Relaxed structures from a DFT study of interstitial Zn in Si3N4 (P63/m)

They can include metastable forms and reference structures, such as a clean host or a free molecule. Learned potentials proposed many of the starting structures, and made any amorphous part.

A periodic cell (N48Si36Zn, charge -1, net moment 1 μB), relaxed in HSE06:
85
Lattice="3.8028 -6.5866 5.8122 -7.6055 0 5.8122 -3.8028 -6.5866 -5.8122" pbc="T T T"
N -2.808 -8.733 -2.162
N -6.187 -6.358 -2.172
N -2.45 -4.607 -2.172
N -1.05 -10.969 -0.736
Si -3.611 -9.237 -0.716
N -5.193 -8.531 -0.723
N -1.456 -6.77 -0.719
N -8.994 -6.744 -0.71
Si -6.234 -5.412 -0.721
Si -1.613 -5.049 -0.714
N -4.829 -4.396 -0.717
N -1.389 -1.988 -0.719
Si -0.238 -10.483 0.725
N -0.029 -8.769 0.73
N -7.608 -8.724 0.716
N -2.801 -8.733 0.736
Si -6.018 -8.07 0.727
Si -9.002 -7.705 0.727
Si -1.398 -7.712 0.735
N -6.184 -6.351 0.731
N -2.431 -4.594 0.742
Si -4.013 -3.89 0.732
N -3.804 -2.174 0.719
Si -2.205 -1.51 0.737
Si -2.435 -12.005 2.187
Si -5.389 -11.595 2.178
N -1.032 -10.985 2.184
N -3.796 -10.94 2.186
Si -3.601 -9.226 2.191
N -5.183 -8.517 2.184
N -9.053 -6.771 2.188
N -1.45 -6.772 2.188
Si -6.221 -5.412 2.182
Si -9.224 -5.049 2.18
Si -1.572 -5.038 2.194
N -7.625 -4.406 2.164
N -4.823 -4.392 2.176
N 0.033 -4.408 2.188
Si -7.41 -2.703 2.19
Si 0.23 -2.694 2.183
N -1.375 -1.975 2.191
N -6.187 -11.045 3.636
Si -0.23 -10.487 3.638
Si -7.835 -10.415 3.64
N -0.039 -8.776 3.645
N -2.799 -8.731 3.647
Si -6.013 -8.072 3.646
Si -9.018 -7.71 3.642
Si -1.396 -7.707 3.643
N -6.183 -6.349 3.63
N -2.444 -4.573 3.637
Si -4.045 -3.863 3.641
N -6.517 -2.345 3.636
N -3.84 -2.147 3.636
Si -2.236 -1.505 3.633
Si -5.269 -1.098 3.634
N -7.611 -8.71 3.667
Si 1.551 -8.116 3.66
N 1.24 -6.399 3.688
Si -5.403 -11.609 5.089
N -3.804 -10.948 5.098
Si -3.598 -9.232 5.101
N -5.179 -8.529 5.101
N -1.459 -6.763 5.098
Si -6.243 -5.417 5.091
Si 1.341 -5.419 5.098
Si -1.624 -5.033 5.097
N -7.629 -4.389 5.093
N -4.828 -4.398 5.106
N -0.028 -4.364 5.117
Si -7.399 -2.685 5.088
N -6.257 -11.182 6.538
Si -6.042 -8.096 6.544
Si -1.374 -7.712 6.547
N -6.284 -6.384 6.509
Si -4.04 -3.842 6.549
N -6.607 -2.139 6.528
N -2.788 -8.743 6.564
N 1.425 -6.366 6.551
N -2.447 -4.555 6.554
N -5.25 -8.65 8.004
N -1.297 -6.737 7.972
Si -6.113 -5.469 8.002
N -4.927 -4.141 8.001
Zn -3.857 -6.556 8.702

A periodic cell (N48Si36Zn, charge -2), relaxed in HSE06:
85
Lattice="3.8028 -6.5866 5.8122 -7.6055 0 5.8122 -3.8028 -6.5866 -5.8122" pbc="T T T"
N -6.179 -6.374 -2.152
N -2.79 -8.669 -2.132
Si -1.359 -7.716 -2.056
N -2.407 -4.654 -2.137
N -1.007 -10.985 -0.706
Si -3.599 -9.306 -0.733
N -5.183 -8.569 -0.719
N -8.981 -6.799 -0.733
Si -6.213 -5.44 -0.699
Si -1.56 -5.102 -0.668
N -4.794 -4.439 -0.697
N -1.35 -1.987 -0.703
N -1.409 -6.815 -0.576
Si -0.202 -10.476 0.744
N -2.795 -8.906 0.701
N -7.602 -8.808 0.734
N 0.043 -8.788 0.746
Si -6.012 -8.156 0.741
Si -8.939 -7.719 0.75
Si -3.991 -3.877 0.732
N -3.805 -2.17 0.72
Si -2.208 -1.509 0.723
N -6.188 -6.41 0.752
N -2.372 -4.51 0.753
Si -1.384 -7.774 1.063
Si -2.403 -12.031 2.193
N -3.819 -11.054 2.192
N -0.998 -11.018 2.204
Si -3.554 -9.351 2.189
N -5.196 -8.652 2.194
N -8.969 -6.799 2.235
Zn -3.579 -6.646 2.175
N -0.586 -6.416 2.2
Si 1.133 -5.524 2.192
Si -6.223 -5.435 2.195
Si -9.19 -5.081 2.212
Si -1.453 -4.922 2.194
N -7.596 -4.4 2.208
N -4.847 -4.34 2.187
N 0.069 -4.147 2.179
Si -7.383 -2.681 2.195
Si 0.259 -2.498 2.194
N -1.363 -1.882 2.189
Si -1.385 -7.787 3.327
N -6.242 -11.234 3.638
Si -7.852 -10.529 3.612
N -6.168 -6.405 3.633
N -2.39 -4.523 3.625
Si -3.994 -3.871 3.64
N -3.795 -2.166 3.624
Si -2.203 -1.505 3.647
Si -5.187 -1.15 3.615
Si -0.183 -10.494 3.655
N -2.788 -8.918 3.677
N -7.613 -8.799 3.658
N 0.046 -8.801 3.66
Si -6.021 -8.156 3.652
Si 1.613 -8.109 3.652
N 1.55 -6.391 3.686
N -6.576 -2.181 3.651
N -1.478 -6.846 4.975
Si -1.594 -5.13 5.049
N -0.004 -4.442 5.042
Si -5.404 -11.67 5.1
N -3.809 -11.024 5.144
Si -3.6 -9.31 5.104
N -5.177 -8.601 5.094
Si -6.18 -5.447 5.095
Si 1.413 -5.438 5.09
N -7.567 -4.405 5.11
N -4.804 -4.389 5.072
Si -7.374 -2.679 5.113
N -2.784 -8.797 6.545
Si -5.997 -8.108 6.549
Si -1.411 -7.743 6.452
N -6.054 -6.387 6.505
N 1.426 -6.378 6.549
N -2.431 -4.652 6.519
N -6.573 -2.068 6.528
N -6.235 -11.242 6.563
Si -4.034 -3.956 6.577
N -5.153 -8.572 8.006
N -1.444 -6.822 7.954
Si -1.614 -5.102 7.982
N -4.873 -4.443 7.997

A periodic cell (N48Si36Zn, charge -3, net moment 1 μB), relaxed in HSE06:
85
Lattice="3.8028 -6.5866 5.8122 -7.6055 0 5.8122 -3.8028 -6.5866 -5.8122" pbc="T T T"
N -2.754 -8.818 -2.158
N -7.025 -6.76 -2.186
N -2.441 -4.514 -2.164
Zn -4.136 -6.484 -2.12
Si -6.13 -5.43 -1.002
N -1.007 -10.94 -0.709
Si -3.62 -9.263 -0.704
N -5.26 -8.699 -0.709
N -9.156 -6.775 -0.657
N -1.391 -6.747 -0.723
Si -1.617 -5.01 -0.715
N -4.847 -4.134 -0.652
N -1.368 -1.927 -0.682
Si -0.195 -10.411 0.731
N -7.643 -8.764 0.739
N -2.806 -8.709 0.721
N 0.026 -8.7 0.677
Si -6.042 -8.07 0.713
Si -1.384 -7.712 0.726
N -6.214 -6.364 0.658
N -2.44 -4.592 0.747
Si -9.025 -7.713 0.752
Si -4.016 -3.825 0.775
N -3.794 -2.108 0.824
Si -2.204 -1.438 0.791
N -1.043 -10.711 2.145
Si -6.258 -5.452 2.107
Si -5.377 -11.633 2.199
N -3.802 -10.967 2.194
Si -3.589 -9.274 2.188
N -5.182 -8.533 2.176
N -9.027 -6.754 2.21
N -1.42 -6.774 2.178
Si 1.394 -5.413 2.222
Si -1.6 -5.055 2.19
Si -9.207 -5.01 2.196
N -4.827 -4.485 2.171
N -7.609 -4.362 2.2
N -0.002 -4.401 2.213
Si 0.187 -2.688 2.204
Si -7.355 -2.632 2.238
N -1.435 -2.099 2.204
Si -2.319 -12.006 2.502
Si -7.808 -10.474 3.648
N -7.606 -8.754 3.632
N -2.798 -8.714 3.642
N 0.026 -8.664 3.649
Si -6.005 -8.086 3.633
Si -8.99 -7.72 3.646
Si -1.395 -7.7 3.65
N -6.227 -6.364 3.629
Si -2.345 -1.649 3.648
N -6.23 -11.162 3.654
Si -0.275 -10.366 3.654
Si 1.621 -8.044 3.674
N 1.461 -6.323 3.688
N -2.44 -4.701 3.655
Si -4.061 -4.076 3.652
N -3.871 -2.432 3.675
N -6.531 -2.134 3.663
Si -4.904 -1.035 3.652
Si -5.378 -11.638 5.109
N -3.803 -10.98 5.097
Si -3.571 -9.292 5.102
N -5.153 -8.517 5.093
N -1.43 -6.771 5.109
Si -6.277 -5.438 5.103
Si -1.585 -5.049 5.122
N -4.833 -4.508 5.133
N -7.622 -4.356 5.11
N 0.013 -4.392 5.116
Si -7.373 -2.622 5.077
Si 1.418 -5.409 5.19
Si -4.022 -3.899 6.545
N -6.226 -11.14 6.557
N -2.794 -8.753 6.559
Si -5.984 -8.072 6.552
Si -1.412 -7.71 6.57
N -6.214 -6.359 6.579
N 1.484 -6.316 6.638
N -2.437 -4.587 6.557
N -6.603 -2.184 6.582
N -5.159 -8.507 8.02
N -1.563 -6.764 7.974
N -4.815 -4.393 8.008

A periodic cell (N48Si36Zn, charge -4, net moment 2 μB), relaxed in HSE06:
85
Lattice="3.8028 -6.5866 5.8122 -7.6055 0 5.8122 -3.8028 -6.5866 -5.8122" pbc="T T T"
N -2.409 -4.623 -2.165
N -2.783 -8.697 -2.149
Si -1.362 -7.71 -2.077
N -6.182 -6.376 -2.149
N -1.003 -10.981 -0.702
Si -3.587 -9.321 -0.736
N -5.161 -8.554 -0.712
N -9.018 -6.799 -0.729
Si -6.227 -5.444 -0.695
Si -1.56 -5.074 -0.695
N -4.802 -4.444 -0.692
N -1.349 -1.973 -0.712
N -1.399 -6.782 -0.639
Si -0.217 -10.445 0.748
N -2.771 -8.975 0.693
N -7.599 -8.805 0.726
N 0.011 -8.763 0.742
Si -5.995 -8.149 0.748
Si -8.946 -7.73 0.743
N -6.258 -6.419 0.736
N -2.328 -4.415 0.699
Si -3.962 -3.88 0.724
N -3.811 -2.16 0.728
Si -2.207 -1.522 0.724
Si -1.454 -7.7 1.048
Si -2.404 -12.029 2.197
Si -5.415 -11.674 2.178
N -3.818 -11.056 2.199
N -0.997 -11.021 2.205
Si -3.552 -9.329 2.194
N -5.238 -8.727 2.199
N -8.999 -6.803 2.212
Zn -3.453 -6.608 2.156
N -0.443 -6.485 2.21
Si 1.119 -5.551 2.191
Si -6.142 -5.468 2.193
Si -9.173 -5.077 2.204
Si -1.519 -5.098 2.187
N -7.565 -4.421 2.203
N -4.828 -4.298 2.188
N 0.017 -4.202 2.172
Si -7.384 -2.701 2.194
Si 0.236 -2.561 2.194
N -1.356 -1.865 2.192
Si -1.456 -7.722 3.341
N -6.257 -11.241 3.646
Si -7.859 -10.522 3.611
N -7.616 -8.797 3.649
Si 1.587 -8.104 3.646
N -6.213 -6.417 3.643
Si -3.963 -3.868 3.647
N -6.587 -2.177 3.649
N -3.799 -2.15 3.635
Si -5.197 -1.15 3.622
Si -0.199 -10.47 3.659
N -2.77 -8.989 3.698
N 0.015 -8.782 3.666
Si -6.015 -8.158 3.65
N 1.611 -6.385 3.701
N -2.343 -4.429 3.67
Si -2.197 -1.513 3.654
N -1.463 -6.821 5.026
N 0.006 -4.453 5.048
Si -5.422 -11.669 5.108
Si -3.607 -9.321 5.111
N -5.189 -8.616 5.1
Si -6.179 -5.447 5.083
Si 1.424 -5.443 5.097
Si -1.593 -5.11 5.063
N -7.558 -4.396 5.091
N -4.808 -4.376 5.066
Si -7.38 -2.679 5.113
N -3.828 -11.035 5.155
N -2.792 -8.789 6.549
Si -1.411 -7.732 6.47
N -6 -6.38 6.488
N -2.439 -4.647 6.535
N -6.576 -2.095 6.535
N -6.242 -11.223 6.568
Si -6.022 -8.101 6.552
N 1.44 -6.381 6.557
Si -4.039 -3.95 6.575
N -5.164 -8.591 8.004
N -1.455 -6.814 7.974
N -4.881 -4.43 7.996

A periodic cell (N48Si36Zn, charge +2), relaxed in DD-RSH-CAM:
85
Lattice="3.8028 -6.5866 5.8122 -7.6055 0 5.8122 -3.8028 -6.5866 -5.8122" pbc="T T T"
N -2.793 -8.793 -2.17
N -6.227 -6.382 -2.17
N -2.423 -4.612 -2.171
N -1.017 -11.019 -0.711
Si -3.614 -9.268 -0.717
N -5.202 -8.572 -0.719
N -9.045 -6.805 -0.709
N -1.41 -6.809 -0.719
Si -6.228 -5.434 -0.717
Si -1.602 -5.086 -0.718
N -4.832 -4.405 -0.718
N -1.382 -1.962 -0.709
Si -0.213 -10.515 0.746
N -7.623 -8.793 0.745
N -2.796 -8.769 0.73
N -0.006 -8.796 0.744
Si -6.024 -8.111 0.733
Si -9.01 -7.757 0.745
Si -1.397 -7.752 0.732
N -6.204 -6.391 0.731
N -2.441 -4.627 0.73
Si -4.02 -3.923 0.732
N -3.815 -2.196 0.745
Si -2.222 -1.518 0.746
Si -2.403 -12.021 2.196
Si -5.362 -11.592 2.197
N -3.786 -10.98 2.19
N -1.009 -11.009 2.196
Si -3.594 -9.255 2.182
N -5.197 -8.59 2.182
N -9.04 -6.819 2.194
N -1.397 -6.795 2.181
Si -6.226 -5.456 2.183
Si 1.286 -5.44 2.197
Si -9.218 -5.105 2.196
Si -1.623 -5.074 2.183
N -7.625 -4.43 2.189
N -4.849 -4.4 2.181
N -0.032 -4.381 2.19
Si -7.368 -2.759 2.197
Si 0.178 -2.662 2.196
N -1.395 -1.96 2.195
N -6.23 -11.215 3.65
Si -0.209 -10.508 3.647
N -7.625 -8.805 3.627
N -2.794 -8.763 3.638
N 0.004 -8.789 3.627
Si -6.03 -8.12 3.628
Si -9.007 -7.761 3.646
Si -1.388 -7.752 3.626
N -6.2 -6.397 3.638
N -2.448 -4.628 3.639
Si -4.026 -3.914 3.627
N -6.608 -2.194 3.649
N -3.824 -2.19 3.628
Si -2.228 -1.516 3.646
Si -7.811 -10.507 3.669
Si 1.573 -8.103 3.67
N 1.397 -6.379 3.651
Si -5.205 -1.178 3.671
Si -5.391 -11.663 5.113
N -3.808 -10.982 5.101
Si -3.61 -9.272 5.077
N -5.195 -8.568 5.087
N -1.418 -6.806 5.086
Si -6.233 -5.434 5.076
Si 1.363 -5.427 5.115
Si -1.599 -5.08 5.078
N -7.616 -4.409 5.101
N -4.83 -4.413 5.087
N -0.018 -4.398 5.101
Si -7.415 -2.698 5.113
Si -6.045 -8.122 6.519
Si -1.38 -7.763 6.518
N -6.158 -6.385 6.549
N -2.46 -4.668 6.55
Si -4.021 -3.9 6.519
N -6.224 -11.194 6.558
N -2.824 -8.734 6.55
N 1.374 -6.385 6.559
N -6.593 -2.211 6.558
Zn -3.817 -6.595 7.788
N -5.075 -8.396 7.998
N -1.627 -6.788 8
N -4.744 -4.604 7.998

A periodic cell (N48Si36Zn, charge +1, net moment 1 μB), relaxed in DD-RSH-CAM:
85
Lattice="3.8028 -6.5866 5.8122 -7.6055 0 5.8122 -3.8028 -6.5866 -5.8122" pbc="T T T"
N -2.796 -8.778 -2.169
N -6.213 -6.387 -2.169
N -2.434 -4.623 -2.169
N -1.024 -11.011 -0.722
Si -3.609 -9.27 -0.718
N -5.193 -8.568 -0.718
N -9.034 -6.804 -0.722
N -1.418 -6.803 -0.718
Si -6.233 -5.437 -0.718
Si -1.602 -5.08 -0.718
N -4.833 -4.415 -0.718
N -1.386 -1.972 -0.722
Si -0.221 -10.518 0.737
N -7.617 -8.772 0.734
N -2.803 -8.766 0.734
N -0.029 -8.8 0.734
Si -6.02 -8.106 0.733
Si -1.404 -7.75 0.734
Si -9.008 -7.747 0.737
N -6.199 -6.387 0.733
N -2.441 -4.634 0.734
Si -4.02 -3.93 0.733
N -3.799 -2.214 0.734
Si -2.215 -1.522 0.737
Si -2.415 -12.028 2.19
Si -5.354 -11.62 2.193
N -3.783 -10.97 2.191
N -1.017 -11.013 2.19
Si -3.6 -9.252 2.189
N -5.193 -8.569 2.188
N -9.04 -6.81 2.19
N -1.417 -6.803 2.189
Si -6.222 -5.454 2.189
Si 1.307 -5.417 2.193
Si -9.219 -5.091 2.191
Si -1.622 -5.081 2.189
N -7.618 -4.436 2.191
N -4.834 -4.415 2.188
N -0.042 -4.381 2.191
Si -7.396 -2.75 2.193
Si 0.19 -2.668 2.191
N -1.388 -1.964 2.19
N -6.24 -11.211 3.633
Si -0.219 -10.513 3.644
N -7.615 -8.782 3.641
N -2.804 -8.762 3.648
N -0.021 -8.794 3.641
Si -6.023 -8.11 3.64
Si -9.005 -7.751 3.644
Si -1.399 -7.751 3.64
N -6.195 -6.388 3.648
N 1.396 -6.388 3.632
N -2.444 -4.637 3.648
Si -4.022 -3.926 3.64
N -6.6 -2.188 3.632
N -3.808 -2.211 3.64
Si -2.22 -1.523 3.644
Si -7.826 -10.484 3.652
Si 1.559 -8.126 3.652
Si -5.176 -1.177 3.652
Si -5.403 -11.665 5.098
N -3.815 -10.985 5.097
Si -3.609 -9.273 5.093
N -5.195 -8.565 5.1
N -1.42 -6.807 5.101
Si -6.235 -5.436 5.093
Si 1.37 -5.437 5.097
Si -1.599 -5.079 5.094
N -7.615 -4.401 5.097
N -4.829 -4.416 5.1
N -0.013 -4.402 5.097
Si -7.411 -2.686 5.097
N -6.238 -11.212 6.546
Si -6.058 -8.138 6.536
Si -1.358 -7.767 6.537
N 1.396 -6.386 6.546
Si -4.028 -3.882 6.537
N -6.601 -2.189 6.546
N -2.795 -8.769 6.56
N -6.207 -6.392 6.559
N -2.442 -4.625 6.56
Zn -3.815 -6.596 7.797
N -5.189 -8.58 7.998
N -1.409 -6.794 7.999
N -4.845 -4.414 7.998

A periodic cell (N48Si36Zn), relaxed in DD-RSH-CAM:
85
Lattice="3.8028 -6.5866 5.8122 -7.6055 0 5.8122 -3.8028 -6.5866 -5.8122" pbc="T T T"
N -2.795 -8.758 -2.182
N -6.184 -6.377 -2.183
N -2.428 -4.631 -2.183
N -1.025 -10.999 -0.748
Si -3.6 -9.257 -0.729
N -5.179 -8.552 -0.731
N -9.011 -6.789 -0.748
N -1.416 -6.799 -0.731
Si -6.215 -5.431 -0.73
Si -1.594 -5.078 -0.729
N -4.815 -4.416 -0.731
N -1.372 -1.978 -0.748
Si -0.211 -10.508 0.713
N -7.605 -8.771 0.713
N -2.79 -8.761 0.722
N -0.012 -8.789 0.713
Si -6.012 -8.1 0.72
Si -8.993 -7.739 0.713
Si -1.39 -7.746 0.72
N -6.19 -6.379 0.721
N -2.428 -4.625 0.722
Si -4.006 -3.919 0.72
N -3.792 -2.205 0.713
Si -2.204 -1.518 0.713
Si -2.413 -12.024 2.171
Si -5.358 -11.632 2.176
N -3.777 -10.966 2.171
N -1.008 -11.008 2.168
Si -3.592 -9.251 2.177
N -5.177 -8.546 2.173
N -9.028 -6.799 2.169
N -1.421 -6.8 2.174
Si -6.213 -5.44 2.177
Si 1.342 -5.413 2.176
Si -9.204 -5.075 2.17
Si -1.603 -5.076 2.177
N -7.607 -4.422 2.171
N -4.811 -4.42 2.173
N -0.025 -4.377 2.172
Si -7.393 -2.72 2.176
Si 0.209 -2.667 2.171
N -1.372 -1.959 2.168
N -6.172 -11.091 3.627
Si -7.817 -10.458 3.628
Si -0.21 -10.514 3.626
N -7.605 -8.755 3.631
N -2.794 -8.756 3.635
N -0.025 -8.799 3.631
Si -6.007 -8.104 3.632
Si 1.555 -8.131 3.627
Si -8.998 -7.738 3.625
Si -1.389 -7.741 3.632
N -6.183 -6.379 3.634
N 1.282 -6.389 3.625
N -2.431 -4.631 3.634
Si -4.013 -3.922 3.632
N -6.518 -2.287 3.626
N -3.778 -2.212 3.631
Si -2.2 -1.515 3.625
Si -5.147 -1.177 3.627
Si -5.378 -11.638 5.078
N -3.788 -10.973 5.09
Si -3.592 -9.254 5.09
N -5.175 -8.548 5.092
N -1.42 -6.798 5.092
Si -6.217 -5.439 5.089
Si 1.358 -5.428 5.077
Si -1.6 -5.073 5.09
N -7.607 -4.41 5.091
N -4.813 -4.421 5.091
N -0.013 -4.384 5.091
Si -7.388 -2.7 5.077
N -6.233 -11.215 6.523
Si -6.027 -8.123 6.539
Si -1.362 -7.747 6.539
N 1.419 -6.379 6.523
Si -4.02 -3.895 6.539
N -6.595 -2.171 6.523
N -2.781 -8.761 6.552
N -6.197 -6.387 6.551
N -2.432 -4.617 6.552
N -5.229 -8.662 7.989
N -1.292 -6.787 7.99
N -4.884 -4.318 7.99
Zn -3.804 -6.588 8.789

A periodic cell (N48Si36Zn, charge -1, net moment 1 μB), relaxed in DD-RSH-CAM:
85
Lattice="3.8028 -6.5866 5.8122 -7.6055 0 5.8122 -3.8028 -6.5866 -5.8122" pbc="T T T"
N -2.812 -8.735 -2.162
N -6.187 -6.353 -2.172
N -2.446 -4.61 -2.173
N -1.045 -10.965 -0.735
Si -3.616 -9.237 -0.716
N -5.196 -8.528 -0.722
N -1.457 -6.775 -0.719
N -8.992 -6.749 -0.709
Si -6.231 -5.407 -0.721
Si -1.61 -5.054 -0.715
N -4.825 -4.394 -0.717
N -1.394 -1.986 -0.719
Si -0.232 -10.482 0.726
N -0.029 -8.768 0.731
N -7.607 -8.725 0.717
N -2.806 -8.735 0.735
Si -6.02 -8.065 0.727
Si -9.004 -7.711 0.727
Si -1.401 -7.717 0.734
N -6.183 -6.346 0.73
N -2.428 -4.597 0.741
Si -4.008 -3.891 0.733
N -3.805 -2.174 0.72
Si -2.208 -1.504 0.737
Si -2.43 -12 2.187
Si -5.382 -11.598 2.178
N -1.026 -10.982 2.184
N -3.794 -10.94 2.186
Si -3.606 -9.226 2.191
N -5.187 -8.514 2.184
N -9.053 -6.777 2.188
N -1.45 -6.778 2.188
Si -6.218 -5.408 2.181
Si -9.222 -5.055 2.179
Si -1.571 -5.044 2.193
N -7.626 -4.408 2.164
N -4.819 -4.39 2.176
N 0.029 -4.403 2.188
Si -7.415 -2.706 2.19
Si 0.224 -2.69 2.183
N -1.38 -1.97 2.191
N -6.185 -11.052 3.634
Si -0.224 -10.488 3.638
Si -7.829 -10.411 3.641
N -0.041 -8.777 3.645
N -2.805 -8.733 3.647
Si -6.015 -8.065 3.646
Si -9.021 -7.714 3.641
Si -1.401 -7.712 3.643
N -6.183 -6.344 3.629
N -2.439 -4.578 3.638
Si -4.039 -3.867 3.642
N -6.523 -2.342 3.634
N -3.836 -2.152 3.636
Si -2.237 -1.499 3.635
Si -5.265 -1.105 3.636
N -7.61 -8.707 3.667
Si 1.544 -8.113 3.661
N 1.244 -6.394 3.688
Si -5.401 -11.615 5.089
N -3.804 -10.949 5.098
Si -3.604 -9.232 5.1
N -5.184 -8.526 5.102
N -1.459 -6.769 5.099
Si -6.242 -5.411 5.09
Si 1.344 -5.415 5.098
Si -1.62 -5.038 5.097
N -7.63 -4.388 5.092
N -4.825 -4.395 5.107
N -0.028 -4.364 5.117
Si -7.405 -2.684 5.086
N -6.252 -11.184 6.537
Si -6.045 -8.089 6.544
Si -1.377 -7.717 6.548
N -6.286 -6.378 6.506
N -6.61 -2.142 6.527
N -2.793 -8.746 6.564
N 1.425 -6.36 6.552
N -2.442 -4.559 6.554
Si -4.034 -3.843 6.551
N -5.251 -8.642 8.005
N -1.301 -6.743 7.973
Si -6.118 -5.463 8
N -4.92 -4.144 8.002
Zn -3.857 -6.557 8.703

A periodic cell (N48Si36Zn, charge -2), relaxed in DD-RSH-CAM:
85
Lattice="3.8028 -6.5866 5.8122 -7.6055 0 5.8122 -3.8028 -6.5866 -5.8122" pbc="T T T"
N -2.795 -8.676 -2.135
Si -1.364 -7.725 -2.059
N -6.177 -6.37 -2.149
N -2.403 -4.658 -2.139
N -1.001 -10.99 -0.703
Si -3.602 -9.303 -0.729
N -5.185 -8.564 -0.72
N -8.982 -6.804 -0.729
Si -6.208 -5.435 -0.698
Si -1.556 -5.107 -0.67
N -4.789 -4.434 -0.695
N -1.35 -1.978 -0.702
N -1.405 -6.818 -0.587
Si -0.19 -10.482 0.743
N -2.801 -8.902 0.703
N -7.599 -8.809 0.735
N 0.047 -8.795 0.744
Si -6.014 -8.151 0.738
Si -8.945 -7.733 0.747
N -2.37 -4.509 0.746
Si -3.985 -3.872 0.733
N -3.802 -2.167 0.722
Si -2.207 -1.502 0.726
N -6.185 -6.403 0.755
Si -1.378 -7.78 1.064
Si -2.398 -12.029 2.195
N -3.813 -11.052 2.192
N -0.992 -11.016 2.202
Si -3.556 -9.351 2.19
N -5.195 -8.639 2.193
N -8.971 -6.807 2.229
Zn -3.614 -6.631 2.174
N -0.597 -6.408 2.2
Si 1.124 -5.53 2.189
Si -6.232 -5.425 2.196
Si -9.19 -5.09 2.213
Si -1.457 -4.919 2.192
N -7.603 -4.396 2.205
N -4.84 -4.349 2.187
N 0.064 -4.156 2.18
Si -7.39 -2.677 2.192
Si 0.252 -2.508 2.196
N -1.367 -1.883 2.19
Si -1.38 -7.796 3.327
N -6.236 -11.233 3.635
Si -7.847 -10.532 3.615
N -6.167 -6.4 3.629
N -2.385 -4.524 3.631
Si -3.987 -3.87 3.641
N -6.58 -2.185 3.648
N -3.795 -2.166 3.625
Si -2.204 -1.5 3.648
Si -5.19 -1.156 3.619
Si -0.177 -10.497 3.655
N -2.796 -8.912 3.676
N -7.612 -8.8 3.657
N 0.052 -8.806 3.66
Si -6.023 -8.153 3.653
Si 1.612 -8.104 3.654
N 1.533 -6.388 3.686
N -1.471 -6.846 4.982
N -0.003 -4.44 5.046
Si -5.398 -11.676 5.095
N -3.807 -11.023 5.142
Si -3.603 -9.308 5.102
N -5.178 -8.594 5.094
Si -6.179 -5.442 5.094
Si 1.414 -5.435 5.089
Si -1.59 -5.131 5.054
N -7.567 -4.402 5.108
N -4.798 -4.392 5.069
Si -7.379 -2.677 5.112
N -2.786 -8.798 6.544
Si -6.001 -8.104 6.546
Si -1.411 -7.746 6.455
N -6.07 -6.386 6.5
N 1.429 -6.371 6.55
N -2.427 -4.652 6.527
N -6.578 -2.079 6.532
N -6.224 -11.247 6.561
Si -4.03 -3.958 6.576
N -5.156 -8.562 8.005
N -1.441 -6.828 7.959
Si -1.605 -5.109 7.983
N -4.862 -4.443 7.998

A periodic cell (N48Si36Zn, charge -3, net moment 1 μB), relaxed in DD-RSH-CAM:
85
Lattice="3.8028 -6.5866 5.8122 -7.6055 0 5.8122 -3.8028 -6.5866 -5.8122" pbc="T T T"
N -2.764 -8.809 -2.158
N -7.025 -6.775 -2.183
N -2.433 -4.523 -2.162
Zn -4.104 -6.495 -2.141
Si -6.133 -5.426 -1.009
N -1.003 -10.938 -0.706
Si -3.622 -9.268 -0.703
N -5.258 -8.696 -0.705
N -9.141 -6.773 -0.655
N -1.396 -6.752 -0.725
Si -1.611 -5.013 -0.71
N -4.831 -4.141 -0.658
N -1.374 -1.924 -0.687
Si -0.192 -10.412 0.737
N -7.643 -8.762 0.741
N -2.81 -8.716 0.724
N 0.025 -8.7 0.68
Si -6.044 -8.065 0.713
Si -1.389 -7.717 0.725
N -6.218 -6.361 0.667
Si -9.026 -7.715 0.751
N -2.434 -4.595 0.75
Si -4.01 -3.828 0.77
N -3.795 -2.111 0.82
Si -2.208 -1.436 0.79
Si -6.252 -5.442 2.108
Si -5.381 -11.637 2.196
N -3.811 -10.964 2.192
N -1.031 -10.717 2.152
Si -3.599 -9.274 2.19
N -5.187 -8.527 2.179
N -9.026 -6.761 2.214
N -1.423 -6.779 2.176
Si 1.397 -5.407 2.223
Si -1.597 -5.06 2.191
Si -9.204 -5.014 2.194
N -4.82 -4.48 2.171
N -7.61 -4.362 2.2
N -0.001 -4.401 2.213
Si 0.18 -2.689 2.203
Si -7.361 -2.631 2.235
N -1.44 -2.098 2.204
Si -2.33 -12.001 2.504
Si -7.803 -10.478 3.65
N -7.603 -8.759 3.635
N -2.8 -8.721 3.642
Si -6.006 -8.078 3.636
Si -8.984 -7.728 3.648
Si -1.4 -7.703 3.648
N -6.226 -6.357 3.63
N -6.228 -11.173 3.655
Si -0.262 -10.36 3.654
N 0.024 -8.661 3.65
Si 1.617 -8.036 3.67
N 1.459 -6.318 3.687
N -2.438 -4.699 3.653
Si -4.057 -4.07 3.652
N -3.871 -2.43 3.674
N -6.546 -2.136 3.662
Si -2.349 -1.657 3.652
Si -4.896 -1.032 3.654
Si -5.376 -11.639 5.112
N -3.806 -10.976 5.096
Si -3.582 -9.289 5.101
N -5.161 -8.512 5.097
N -1.432 -6.779 5.109
Si -6.269 -5.428 5.102
Si -1.586 -5.059 5.119
N -4.828 -4.5 5.133
N -7.62 -4.355 5.111
N 0.007 -4.393 5.113
Si -7.378 -2.618 5.08
Si 1.418 -5.403 5.188
Si -4.015 -3.897 6.545
N -6.225 -11.143 6.558
N -2.8 -8.753 6.555
Si -5.991 -8.063 6.554
Si -1.415 -7.715 6.572
N -6.214 -6.349 6.577
N 1.47 -6.316 6.629
N -2.438 -4.595 6.553
N -6.606 -2.181 6.585
N -5.164 -8.506 8.019
N -1.548 -6.767 7.975
N -4.813 -4.388 8.007
